Crystal record: TiNb3CN3 (Pm-3m)

The starting structure is that of NbN (Fm-3m), with 1/4 of the N replaced by C and 1/4 of the Nb replaced by Ti in one ordered arrangement.

How was it computed?
The geometry is from r2SCAN (our DFT code, 500 eV cutoff) under symmetry constraints. Values from the hybrid HSE06 (our DFT code) and PBEsol (our DFT code) follow a separate relaxation.

Computing times, on virtual CPUs of a shared Intel Xeon server
Method | k-points | One run
r2SCAN (our DFT code) | 9×9×9 | 29 s on 1 CPU
r2SCAN (VASP) | 9×9×9 | not given
PBEsol (our DFT code) | 9×9×9 | 24 s on 1 CPU
rMS-RPBEl (VASP) | 9×9×9 | not given
LAK (VASP) | 9×9×9 | not given
HSE06 (our DFT code) | 7×7×7 | 36 s on 4 CPUs
HSEsol (our DFT code) | 7×7×7 | 35 s on 4 CPUs
PBEsol+DMFT (w2dynamics) | 16×16×16 | not given
One run is the wall time to compute the 8-atom cell from scratch, at fixed geometry with those k-points, plus any analysis of its bands, orbitals and charges, which differs between methods. DMFT's k-points and times are for primitive cells, which can have fewer atoms, and one run covers its bands and all the iterations of its loop.

The formation energy's elemental references include diamond-cubic C. HSE06 tends to make a metal's bands too wide and its moments too large, so a GGA is often nearer to measurement. The density of states is a broadened average over interpolated bands, and can be 20% or more from the value at the Fermi level itself. A review of the runs doubts the density of states from HSE06 (our DFT code) and HSEsol (our DFT code), as the k-mesh, or the interpolation on it, may be too coarse. A review of the runs doubts the volume per atom from LAK (VASP), as the pseudopotential, basis or grid may have caused an error.

What does the calculation predict?
Property | r2SCAN | HSE06 | PBEsol
Formation energy (eV/atom) | −1.212 | −1.131 | −1.218
Volume per atom (Å³) | 10.60 | 10.39 | 10.38
Bulk modulus (GPa) | n/a | 333 | 322
Density of states at E_F (states/eV per atom) | 0.48 | 0.45 | 0.48
Shear modulus (GPa) | n/a | n/a | 178
Debye temperature from elasticity (K) | n/a | n/a | 734

It has no band gap in r2SCAN, and the states at the Fermi level are mainly Nb d and Ti d. It has none in HSE06 or HSEsol either. With 12×12×12 k-points in place of 9×9×9, r2SCAN gives a density of states at E_F of 0.44 states/eV per atom. The machine-learned potential SevenNet-l3i5 disagrees on the shear modulus, giving 105 GPa. Dynamical mean-field theory (PBEsol+DMFT in w2dynamics; U = 3.1 eV and J = 0.48 eV on Nb d; U = 4.6 eV and J = 0.57 eV on Ti d; a static U of 6 eV on N p) describes the paramagnet at 600 K. Such results depend on U and J, and some true Mott insulators stay metals. The paramagnet is a Fermi liquid. It has a mass enhancement of 1.1 and no large unscreened d moment.

What is known of its stability?
At 0 K, PBEsol finds an imaginary vibration in a supercell of 1728 atoms, which may only come from too few k-points, though HSE06 finds no imaginary vibration at the zone centre.

Where are the atoms?
The crystal is cubic (Pm-3m). Its primitive cell in extended XYZ format, in Å:
8
Lattice="4.393 0 0 0 4.393 0 0 0 4.393" pbc="T T T"
C 0 0 0
N 2.196 0 2.196
N 0 2.196 2.196
N 2.196 2.196 0
Ti 2.196 2.196 2.196
Nb 0 2.196 0
Nb 2.196 0 0
Nb 0 0 2.196